Tetragonal CoNi2Fe from first principles

This crystal was derived from Ni3Fe (Pm-3m) by replacing 33.3% of the Ni by Co in an ordered pattern.

We optimised the atoms and lattice with plane-wave PBE in our DFT code, keeping the symmetry. We then ran r2SCAN (VASP) on the result. For comparison we relaxed it with the machine-learned potential PET-OMat-S and PBEsol (Quantum ESPRESSO).

Computing times, on virtual CPUs of a shared Intel Xeon (Granite Rapids) server
Method | k-points | One run
PBE (our DFT code) | 10×10×10 | 2.2 min on 1 CPU
PBEsol (Quantum ESPRESSO) | 10×10×10 | not given
r2SCAN (VASP) | 10×10×10 | not given
PET-OMat-S | n/a | under 1 s on 1 CPU
One run is the wall time to compute the 4-atom cell from scratch, at fixed geometry with those k-points, plus any analysis of its bands, orbitals and charges, which differs between methods.

The density of states is a broadened average over interpolated bands, and can be 20% or more from the value at the Fermi level itself. Bulk CoNi2Fe was computed with parallel spins. At its relaxed geometry under PBE, the lower of two antiparallel starts ends about 75 meV per magnetic atom higher, and no other order was tried.

Property | PBE | PET-OMat-S | r2SCAN | PBEsol
Formation energy (eV/atom) | −0.066 | −0.064 | n/a | −0.061
Spin moment per atom (μB) | 1.41 | n/a | 1.51 | 1.41
Volume per atom (Å³) | 11.10 | 11.00 | n/a | 10.58
Bulk modulus (GPa) | 197 | 188 | n/a | n/a
Density of states within 0.4 eV of E_F (states/eV per atom) | 0.81 | n/a | 0.56 | 0.80
Shear modulus (GPa) | 100 | 92 | n/a | n/a
Debye temperature from elasticity (K) | 504 | 484 | n/a | n/a

It has no band gap in PBE, and the states at the Fermi level are mainly Co d and Ni d. The force field EAM disagrees on the shear modulus, giving 64 GPa.

At 0 K, PBE finds no imaginary vibration at the zone centre. Its PBE energy of mixing from Ni3Fe and Co3Fe in the Pm-3m structure is −11 meV/atom.

The crystal is tetragonal (P4/mmm). Its primitive cell in fractional coordinates:
a, b, c = 3.608, 3.507, 3.507 Å; α, β, γ = 90°, 90°, 90°
Fe 0 0 0
Co 0 0.5 0.5
Ni 0.5 0.5 0
Ni 0.5 0 0.5